Relaxed structures: PdAuSn8

Biaxial strain was applied to PdAuSn8 in the (100) plane. Positive strain is tensile. Indices refer to the conventional cell of the ordered crystal (C222). The atoms and the rest of the lattice relaxed, so that the only stress is the imposed one.

PdAuSn8 (C222), -3% biaxial strain in the (100) plane, relaxed in r2SCAN (VASP):
{"group": "C222", "cell": {"a": 6.709, "b": 11.487, "c": 6.263}, "sites": [["Au", "2d", 0, 0, 0.5], ["Pd", "2b", 0, 0.5, 0], ["Sn", "8l", 0.1627, 0.37, 0.3333], ["Sn", "8l", 0.1742, 0.1274, 0.8438]]}

PdAuSn8 (C222), -3% biaxial strain in the (100) plane, relaxed in PBE (VASP):
{"group": "C222", "cell": {"a": 6.829, "b": 11.441, "c": 6.354}, "sites": [["Au", "2d", 0, 0, 0.5], ["Pd", "2b", 0, 0.5, 0], ["Sn", "8l", 0.1603, 0.371, 0.3332], ["Sn", "8l", 0.1727, 0.1263, 0.8437]]}

PdAuSn8 (C222), -1.5% biaxial strain in the (100) plane, relaxed in r2SCAN (VASP):
{"group": "C222", "cell": {"a": 6.615, "b": 11.665, "c": 6.36}, "sites": [["Au", "2c", 0, 0.5, 0.5], ["Pd", "2a", 0, 0, 0], ["Sn", "8l", 0.1637, 0.1296, 0.6686], ["Sn", "8l", 0.175, 0.3728, 0.1577]]}

PdAuSn8 (C222), -1.5% biaxial strain in the (100) plane, relaxed in PBE (VASP):
{"group": "C222", "cell": {"a": 6.737, "b": 11.618, "c": 6.453}, "sites": [["Au", "2d", 0, 0, 0.5], ["Pd", "2b", 0, 0.5, 0], ["Sn", "8l", 0.1611, 0.3715, 0.3314], ["Sn", "8l", 0.1733, 0.126, 0.8424]]}

PdAuSn8 (C222), +1.5% biaxial strain in the (100) plane, relaxed in r2SCAN (VASP):
{"group": "C222", "cell": {"a": 6.412, "b": 12.02, "c": 6.554}, "sites": [["Au", "2c", 0, 0.5, 0.5], ["Pd", "2a", 0, 0, 0], ["Sn", "8l", 0.1653, 0.1304, 0.6765], ["Sn", "8l", 0.1763, 0.3717, 0.1654]]}

PdAuSn8 (C222), +1.5% biaxial strain in the (100) plane, relaxed in PBE (VASP):
{"group": "C222", "cell": {"a": 6.519, "b": 11.972, "c": 6.649}, "sites": [["Au", "2c", 0, 0.5, 0.5], ["Pd", "2a", 0, 0, 0], ["Sn", "8l", 0.1619, 0.1291, 0.6759], ["Sn", "8l", 0.173, 0.3733, 0.1643]]}

PdAuSn8 (C222), +3% biaxial strain in the (100) plane, relaxed in r2SCAN (VASP):
{"group": "C222", "cell": {"a": 6.281, "b": 12.198, "c": 6.651}, "sites": [["Au", "2c", 0, 0.5, 0.5], ["Pd", "2a", 0, 0, 0], ["Sn", "8l", 0.1674, 0.1308, 0.681], ["Sn", "8l", 0.177, 0.3709, 0.1694]]}

PdAuSn8 (C222), +3% biaxial strain in the (100) plane, relaxed in PBE (VASP):
{"group": "C222", "cell": {"a": 6.402, "b": 12.149, "c": 6.748}, "sites": [["Au", "2c", 0, 0.5, 0.5], ["Pd", "2a", 0, 0, 0], ["Sn", "8l", 0.1631, 0.1295, 0.6798], ["Sn", "8l", 0.1731, 0.3726, 0.1678]]}

PdAuSn8 (C222), +3% biaxial strain in the (100) plane, other dimensions held, relaxed in r2SCAN (VASP):
{"group": "C222", "cell": {"a": 6.499, "b": 12.198, "c": 6.651}, "sites": [["Au", "2c", 0, 0.5, 0.5], ["Pd", "2a", 0, 0, 0], ["Sn", "8l", 0.1676, 0.1289, 0.6779], ["Sn", "8l", 0.1787, 0.3731, 0.166]]}

PdAuSn8 (C222), +3% biaxial strain in the (100) plane, other dimensions held, relaxed in PBE (VASP):
{"group": "C222", "cell": {"a": 6.636, "b": 12.149, "c": 6.748}, "sites": [["Au", "2c", 0, 0.5, 0.5], ["Pd", "2a", 0, 0, 0], ["Sn", "8l", 0.1631, 0.1265, 0.6755], ["Sn", "8l", 0.1748, 0.3758, 0.1631]]}
